Relaxed structures: Al2O3

In Al2O3, one Al atom in 16 was replaced by V, Pd or Ir. All runs used one cell of 40 atoms, in which the atoms and the lattice relaxed.

V substituting for Al in Al2O3 (Pbcn), 1 in 16, spin-polarized, relaxed in HSE06:
40
Lattice="-0.0173 4.8151 4.9547 -0.0173 -4.8069 4.9467 7.0274 0 -0.0246" pbc="T T T"
O 6.969 -0.264 1.261
O 2.413 -0.502 1.937
O 1.066 1.904 2.054
Al 4.278 -1.211 2.301
Al 6.228 1.195 2.325
Al 0.762 -1.191 2.636
Al 2.74 1.214 2.621
O 5.939 -1.898 2.973
O 4.572 0.513 2.964
O 3.505 -2.159 3.684
O 6.995 0.253 3.706
O 3.499 2.643 3.692
O 1.096 -1.808 4.433
O 2.422 0.533 4.432
O 1.064 2.934 4.48
Al 4.263 -3.596 4.764
Al 6.24 -1.178 4.775
Al 4.261 1.219 4.781
Al 6.235 3.608 4.787
V 0.782 -3.615 5.118
Al 2.751 -1.193 5.079
Al 0.755 1.196 5.109
Al 2.741 3.596 5.083
O 5.902 -2.898 5.444
O 4.573 -0.51 5.433
O 5.921 1.892 5.443
O 4.576 4.296 5.438
O 3.471 -2.65 6.156
O 7.004 -0.234 6.169
O 3.492 2.179 6.167
O 2.414 -0.513 6.889
O 1.06 1.888 6.94
Al 6.234 1.198 7.246
Al 4.251 -1.208 7.253
Al 2.743 1.212 7.545
Al 0.742 -1.184 7.586
O 5.899 -1.894 7.914
O 4.584 0.525 7.89
O 6.978 0.199 8.622
O 2.473 0.489 9.308

V substituting for Al in Al2O3 (Pbcn), 1 in 16, spin-polarized, relaxed in PBEsol:
40
Lattice="-0.0173 4.8319 4.9674 -0.0164 -4.828 4.9637 7.0494 -0.0006 -0.024" pbc="T T T"
O 6.993 -0.261 1.261
O 2.424 -0.511 1.946
O 1.066 1.906 2.051
Al 4.294 -1.218 2.309
Al 6.246 1.199 2.326
Al 0.769 -1.193 2.642
Al 2.744 1.216 2.623
O 5.959 -1.904 2.984
O 4.587 0.515 2.975
O 3.516 -2.17 3.697
O 7.02 0.25 3.715
O 3.508 2.652 3.703
O 2.43 0.531 4.443
O 1.096 -1.823 4.452
O 1.065 2.941 4.488
Al 4.279 -3.614 4.78
Al 6.257 -1.189 4.792
Al 4.277 1.222 4.794
Al 6.253 3.62 4.801
V 0.782 -3.624 5.13
Al 2.759 -1.204 5.097
Al 0.762 1.196 5.123
Al 2.74 3.612 5.098
O 5.92 -2.914 5.467
O 4.588 -0.516 5.453
O 5.942 1.895 5.461
O 4.588 4.309 5.455
O 3.487 -2.663 6.178
O -0.021 -0.238 6.215
O 3.503 2.183 6.185
O 2.423 -0.52 6.909
O 1.062 1.893 6.958
Al 4.27 -1.217 7.278
Al 6.252 1.201 7.27
Al 0.751 -1.193 7.609
Al 2.747 1.215 7.568
O 5.922 -1.902 7.943
O 4.6 0.524 7.918
O 7.007 0.2 8.654
O 2.476 0.491 9.335

V substituting for Al in Al2O3 (Pbcn), 1 in 16, spin-polarized, relaxed in r2SCAN:
40
Lattice="-0.0185 4.8231 4.9619 -0.0165 -4.8151 4.9542 7.0422 -0.0014 -0.0249" pbc="T T T"
O 6.983 -0.267 1.263
O 2.418 -0.504 1.941
O 1.068 1.906 2.059
Al 4.287 -1.214 2.305
Al 6.242 1.196 2.325
Al 0.764 -1.191 2.638
Al 2.745 1.214 2.622
O 5.952 -1.903 2.978
O 4.582 0.513 2.967
O 3.512 -2.162 3.689
O 7.009 0.253 3.711
O 3.505 2.648 3.697
O 1.098 -1.809 4.444
O 2.426 0.532 4.438
O 1.066 2.937 4.487
Al 4.271 -3.605 4.772
Al 6.251 -1.182 4.783
Al 4.269 1.221 4.788
Al 6.248 3.612 4.796
V 0.784 -3.616 5.119
Al 2.759 -1.196 5.087
Al 0.757 1.197 5.115
Al 2.745 3.602 5.09
O 4.582 -0.511 5.441
O 4.585 4.301 5.447
O 5.908 -2.902 5.454
O 5.933 1.894 5.452
O 3.477 -2.656 6.165
O 7.019 -0.237 6.18
O 3.498 2.18 6.176
O 2.419 -0.515 6.899
O 1.062 1.891 6.953
Al 4.261 -1.211 7.266
Al 6.246 1.2 7.258
Al 0.745 -1.187 7.597
Al 2.749 1.213 7.555
O 5.912 -1.899 7.927
O 4.596 0.524 7.9
O 6.994 0.197 8.636
O 2.483 0.487 9.318

Pd substituting for Al in Al2O3 (Pbcn), 1 in 16, spin-polarized, relaxed in HSE06:
40
Lattice="-0.0363 4.8263 4.9639 -0.0078 -4.799 4.9373 7.0828 -0.0208 -0.0314" pbc="T T T"
O 7.012 -0.306 1.25
O 2.433 -0.51 1.931
O 1.079 1.924 2.093
Al 4.316 -1.225 2.291
Al 6.246 1.199 2.337
Al 0.788 -1.199 2.632
Al 2.766 1.204 2.618
O 5.994 -1.907 2.964
O 4.602 0.503 2.962
O 3.535 -2.166 3.672
O 7.041 0.245 3.694
O 3.527 2.634 3.691
O 1.107 -1.777 4.41
O 2.432 0.53 4.421
O 1.066 2.94 4.475
Al 4.279 -3.617 4.758
Al 6.27 -1.18 4.765
Al 4.28 1.218 4.785
Al 6.259 3.586 4.768
Al 2.775 -1.201 5.069
Al 0.762 1.199 5.105
Al 2.754 3.591 5.081
Pd 0.758 -3.607 5.177
O 4.599 -0.506 5.423
O 5.955 1.88 5.44
O 5.843 -2.862 5.5
O 4.616 4.28 5.457
O 3.468 -2.648 6.145
O -0.025 -0.228 6.189
O 3.503 2.176 6.167
O 2.434 -0.501 6.868
O 1.057 1.898 6.933
Al 4.284 -1.199 7.242
Al 6.276 1.205 7.231
Al 2.755 1.214 7.55
Al 0.777 -1.145 7.583
O 5.946 -1.882 7.922
O 4.641 0.528 7.873
O 7.041 0.207 8.599
O 2.571 0.443 9.26

Pd substituting for Al in Al2O3 (Pbcn), 1 in 16, spin-polarized, relaxed in PBEsol:
40
Lattice="-0.0342 4.8465 4.9812 -0.0062 -4.8226 4.958 7.1035 -0.0204 -0.0288" pbc="T T T"
O 7.025 -0.311 1.264
O 2.443 -0.516 1.937
O 1.083 1.93 2.108
Al 4.332 -1.231 2.302
Al 6.27 1.203 2.342
Al 0.797 -1.203 2.643
Al 2.774 1.208 2.626
O 6.012 -1.915 2.979
O 4.617 0.506 2.976
O 3.542 -2.178 3.687
O 7.064 0.244 3.711
O 3.539 2.645 3.705
O 1.105 -1.776 4.431
O 2.443 0.531 4.436
O 1.069 2.952 4.491
Al 4.295 -3.636 4.776
Al 6.292 -1.191 4.789
Al 4.301 1.221 4.802
Al 6.276 3.602 4.788
Al 2.782 -1.209 5.091
Al 0.769 1.202 5.123
Al 2.759 3.606 5.102
Pd 0.769 -3.625 5.198
O 4.615 -0.512 5.447
O 5.855 -2.875 5.53
O 5.978 1.886 5.463
O 4.628 4.297 5.477
O 3.481 -2.663 6.169
O -0.023 -0.229 6.216
O 3.517 2.183 6.189
O 2.446 -0.507 6.892
O 1.062 1.904 6.96
Al 4.304 -1.208 7.271
Al 6.295 1.21 7.261
Al 0.787 -1.152 7.614
Al 2.76 1.219 7.576
O 4.656 0.529 7.907
O 5.97 -1.89 7.956
O 7.062 0.203 8.635
O 2.58 0.439 9.29

Pd substituting for Al in Al2O3 (Pbcn), 1 in 16, spin-polarized, relaxed in r2SCAN:
40
Lattice="-0.0365 4.8371 4.9752 -0.0083 -4.8086 4.9474 7.0967 -0.0205 -0.0319" pbc="T T T"
O 7.016 -0.314 1.26
O 2.436 -0.509 1.933
O 1.082 1.93 2.111
Al 4.324 -1.226 2.296
Al 6.26 1.202 2.339
Al 0.791 -1.201 2.637
Al 2.772 1.207 2.623
O 6.004 -1.912 2.972
O 4.61 0.505 2.967
O 3.54 -2.169 3.678
O 7.052 0.249 3.704
O 3.534 2.641 3.698
O 1.11 -1.766 4.418
O 2.438 0.533 4.43
O 1.069 2.948 4.489
Al 4.287 -3.625 4.766
Al 6.284 -1.183 4.777
Al 4.289 1.221 4.795
Al 6.27 3.594 4.78
Al 2.782 -1.202 5.079
Al 0.763 1.202 5.115
Al 2.76 3.599 5.091
Pd 0.768 -3.615 5.186
O 4.608 -0.507 5.434
O 5.849 -2.866 5.512
O 5.966 1.885 5.453
O 4.623 4.29 5.468
O 3.472 -2.655 6.155
O -0.025 -0.228 6.203
O 3.509 2.18 6.179
O 2.439 -0.501 6.881
O 1.059 1.902 6.952
Al 6.288 1.21 7.247
Al 4.292 -1.2 7.258
Al 0.779 -1.146 7.599
Al 2.76 1.218 7.563
O 5.956 -1.886 7.939
O 4.651 0.53 7.887
O 7.049 0.202 8.613
O 2.582 0.441 9.272

Ir substituting for Al in Al2O3 (Pbcn), 1 in 16, relaxed in HSE06:
40
Lattice="-0.0036 4.837 4.9703 -0.0062 -4.8193 4.953 7.0347 0.0019 -0.007" pbc="T T T"
O 6.969 -0.304 1.265
O 2.434 -0.512 1.966
O 1.111 1.95 2.089
Al 4.282 -1.215 2.319
Al 6.238 1.21 2.367
Al 0.786 -1.202 2.627
Al 2.761 1.222 2.629
O 5.951 -1.899 2.998
O 4.585 0.515 2.985
O 3.52 -2.178 3.709
O 7.017 0.273 3.717
O 3.516 2.657 3.721
O 1.119 -1.76 4.396
O 2.443 0.541 4.453
O 1.074 2.945 4.491
Al 4.257 -3.622 4.789
Al 6.263 -1.153 4.784
Al 4.264 1.228 4.81
Al 6.248 3.601 4.795
Ir 0.723 -3.604 5.145
Al 2.771 -1.197 5.096
Al 0.778 1.202 5.114
Al 2.746 3.609 5.117
O 5.905 -2.892 5.522
O 4.596 -0.505 5.451
O 5.934 1.895 5.47
O 4.602 4.31 5.467
O 3.513 -2.644 6.185
O 0.001 -0.235 6.186
O 3.508 2.191 6.201
O 2.444 -0.499 6.912
O 1.075 1.895 6.947
Al 4.272 -1.201 7.284
Al 6.255 1.219 7.263
Al 0.781 -1.163 7.592
Al 2.753 1.225 7.584
O 5.924 -1.889 7.949
O 4.603 0.534 7.924
O 6.999 0.199 8.605
O 2.506 0.483 9.361

Ir substituting for Al in Al2O3 (Pbcn), 1 in 16, relaxed in PBEsol:
40
Lattice="-0.0018 4.8579 4.9875 -0.0036 -4.8406 4.9707 7.055 0.0014 -0.0039" pbc="T T T"
O 6.988 -0.304 1.27
O 2.444 -0.518 1.973
O 1.114 1.956 2.095
Al 4.299 -1.221 2.33
Al 6.259 1.216 2.375
Al 0.793 -1.206 2.635
Al 2.768 1.225 2.636
O 5.971 -1.905 3.01
O 4.6 0.518 2.999
O 3.529 -2.188 3.724
O 7.043 0.271 3.731
O 3.528 2.669 3.735
O 1.12 -1.766 4.415
O 2.453 0.542 4.468
O 1.077 2.958 4.503
Al 4.275 -3.639 4.807
Al 6.283 -1.162 4.806
Al 4.282 1.232 4.828
Al 6.264 3.617 4.814
Al 2.778 -1.206 5.118
Al 0.786 1.206 5.132
Al 2.75 3.624 5.137
Ir 0.729 -3.619 5.163
O 5.923 -2.906 5.548
O 4.612 -0.511 5.475
O 5.956 1.901 5.492
O 4.614 4.327 5.489
O 3.529 -2.657 6.209
O 0.004 -0.235 6.211
O 3.52 2.199 6.225
O 2.456 -0.503 6.936
O 1.079 1.904 6.971
Al 4.293 -1.207 7.312
Al 6.274 1.226 7.294
Al 0.793 -1.167 7.62
Al 2.757 1.232 7.613
O 5.949 -1.895 7.98
O 4.618 0.537 7.958
O 7.023 0.199 8.643
O 2.513 0.486 9.393

Ir substituting for Al in Al2O3 (Pbcn), 1 in 16, relaxed in r2SCAN:
40
Lattice="-0.0043 4.8472 4.981 -0.0067 -4.8281 4.9624 7.0493 0.0017 -0.0078" pbc="T T T"
O 6.978 -0.309 1.271
O 2.438 -0.512 1.968
O 1.114 1.955 2.103
Al 4.291 -1.217 2.324
Al 6.251 1.213 2.371
Al 0.788 -1.204 2.632
Al 2.767 1.224 2.633
O 5.964 -1.903 3.005
O 4.594 0.516 2.99
O 3.527 -2.18 3.715
O 7.03 0.276 3.725
O 3.523 2.664 3.727
O 1.122 -1.755 4.405
O 2.448 0.543 4.462
O 1.076 2.952 4.503
Al 4.264 -3.629 4.797
Al 6.276 -1.155 4.794
Al 4.272 1.231 4.819
Al 6.26 3.608 4.806
Al 2.778 -1.199 5.105
Al 0.779 1.205 5.124
Al 2.751 3.616 5.126
Ir 0.727 -3.61 5.155
O 5.911 -2.895 5.534
O 4.605 -0.506 5.461
O 5.945 1.899 5.482
O 4.61 4.319 5.477
O 3.518 -2.651 6.195
O 0.001 -0.236 6.2
O 3.514 2.196 6.213
O 2.449 -0.499 6.924
O 1.076 1.9 6.964
Al 4.281 -1.202 7.299
Al 6.267 1.224 7.279
Al 0.783 -1.163 7.607
Al 2.759 1.228 7.597
O 4.613 0.536 7.937
O 5.935 -1.893 7.964
O 7.01 0.196 8.621
O 2.516 0.481 9.372
